Trigonal RuPtRh from first principles

This crystal was derived from RuPtCu (P3m1; itself made from Pt by substitution) by replacing Cu by Rh.

How was it computed?
The DFT code relaxed the cell in PBEsol, with the DFT code's soft PAW datasets, plane waves to 420 eV, Gaussian smearing of 0.1 eV. A copy was also relaxed with the machine-learned potential PET-OMat-S.

Computing times, on virtual CPUs of a shared Intel Xeon (Granite Rapids) server
Method | k-points | One run
PBEsol | 16×16×6 | 62 s on 1 CPU
r2SCAN | 16×16×6 | 52 s on 1 CPU
PET-OMat-S | n/a | under 1 s on 1 CPU
One run is the wall time to compute the 3-atom cell from scratch, at fixed geometry with those k-points, plus any analysis of its bands, orbitals and charges, which differs between methods.

The plasma energy is the unscreened one, from the bands' slopes on the Fermi surface, which was sampled on a fine grid of its own, and not on the k-mesh. It is not the plasmon's energy, which is shifted by transitions between bands. Among metals that have been measured, Drude fits to optical data mostly come within 10% of such values for simple and noble metals. They are up to about 40% lower for transition metals and their compounds, and lower still for strongly correlated ones. The mean over directions is a root mean square. Spin-orbit coupling can matter with Pt: in tests on metals with 5d elements, it lowered the plasma energy by 5% typically and 17% at most. The resistivity is only the part that phonons cause in a perfect, ordered crystal, by the Boltzmann equation with harmonic phonons and no thermal expansion. In tests, half of 39 compounds measured 1.2 to 2 times PBEsol's, in part from their defects. A third measured more, carbides often several times as much, and a few somewhat less. Spin-orbit coupling is left out, and can matter with Pt: in tests with Ta, W, Re, Ir and Pt, leaving it out put the resistivity 4 to 36% low. The mean over directions is the inverse of the mean conductivity, and is near a polycrystal's value.

What does the calculation predict?
Property | PBEsol | PET-OMat-S
Formation energy (eV/atom) | 0.003 | 0.005
Volume per atom (Å³) | 13.96 | 14.48
Resistivity from phonons at 300 K (mean over directions), in μΩ cm | 9.1 | n/a
Drude plasma energy (mean over directions), in eV | 7.96 | n/a

It has no band gap in PBEsol, and the states at the Fermi level are mainly Ru d, Rh d and Pt d.

What is known of its stability?
At 0 K, PBEsol finds no imaginary vibration in a supercell of 96 atoms.

Where are the atoms?
The crystal is trigonal (P3m1). Its primitive cell in POSCAR format:
RuPtRh
1.0
2.7 0 0
-1.35 2.3383 0
0 0 6.6337
Rh Ru Pt
1 1 1
Direct
0.3333 0.6667 0.3445
0.6667 0.3333 0.6587
0 0 0.9968